Ca3In2O6 (I4/mmm)

Ca3In2O6 was derived from Ca3Ga2O6 (I4/mmm) by replacing Ga by In.

Structure relaxed by HSE06 in the program VASP. Relaxed separately: r2SCAN (VASP), the machine-learned potential MACE-MPA-0 and LAK (VASP).

Computing times, on virtual CPUs of a shared AMD EPYC server
Method | k-points | One run
HSE06 (VASP) | 4×4×4 | 26 min on 16 CPUs
r2SCAN (VASP) | 6×6×6 | 3.8 min on 1 CPU
LAK (VASP) | 6×6×6 | 3.4 min on 2 CPUs
DD-PBE0 (VASP) | 4×4×4 | 10 min on 16 CPUs
MACE-MPA-0 | n/a | under 1 s on 1 CPU
One run is the wall time to compute the 11-atom cell from scratch, at fixed geometry with those k-points, plus any analysis of its bands, orbitals and charges, which differs between methods. One run of DD-PBE0 (VASP) leaves out the run for its permittivity. Semilocal runs correct the energies, forces and stresses of HSE06 (VASP) for a coarse k-mesh, and a single run's time leaves them out.

A machine-learned potential finds that this structure, once disturbed, distorts and gains at least 105 meV per atom. The HSE06 k-mesh is coarse, which can put its gap about 0.05 eV off.

Band gap (eV): HSE06 gives 2.36, r2SCAN gives 1.54, LAK gives 1.74
Formation energy (eV/atom): HSE06 gives −2.206, r2SCAN gives −2.405, MACE-MPA-0 gives −2.272, LAK gives −2.458
Volume per atom (Å³): HSE06 gives 14.55, r2SCAN gives 14.57, MACE-MPA-0 gives 15.19, LAK gives 14.91
Harmonic-mean electron mass (m_e): r2SCAN gives 0.332, LAK gives 0.335
Harmonic-mean hole mass (m_e): r2SCAN gives 0.91, LAK gives 0.95
Highest TO phonon at Γ (cm⁻¹): MACE-MPA-0 gives 638

In HSE06 the gap is indirect; the valence edge is mainly O p.

At 0 K, PBEsol in the program VASP finds it unstable, with imaginary vibration at the zone centre (down to 157i cm⁻¹).

The crystal is tetragonal (I4/mmm). Its primitive cell in fractional coordinates:
a, b, c = 4.058, 4.058, 10.137 Å; α, β, γ = 101.55°, 78.45°, 90°
O 0.2948 0.7052 0.4105
O 0.7052 0.2948 0.5895
O 0.5781 0.9219 0.8438
O 0.4219 0.0781 0.1562
O 0.0781 0.4219 0.8438
O 0.9219 0.5781 0.1562
Ca 0 0 0
Ca 0.1843 0.8157 0.6315
Ca 0.8157 0.1843 0.3685
In 0.4003 0.5997 0.1995
In 0.5997 0.4003 0.8005

In has 5 O at 2.05 to 2.07 Å.